Relaxed structures: ZrNi

Films of ZrNi with (001) faces were cut to different thicknesses. Each has the bulk's composition, and bare surfaces. The in-plane lattice was held at the bulk's, and all atoms relaxed.

The (001) surface of ZrNi (Cmcm), 4.1 Å film, relaxed in PBE (VASP):
4
Lattice="5.2596 0 0 -1.0362 3.1347 0 0 0 15.0374" pbc="T T F"
Ni 0.875 0.289 6.584
Zr 3.453 1.141 6.631
Zr 0.771 1.993 8.406
Ni 3.348 2.845 8.453
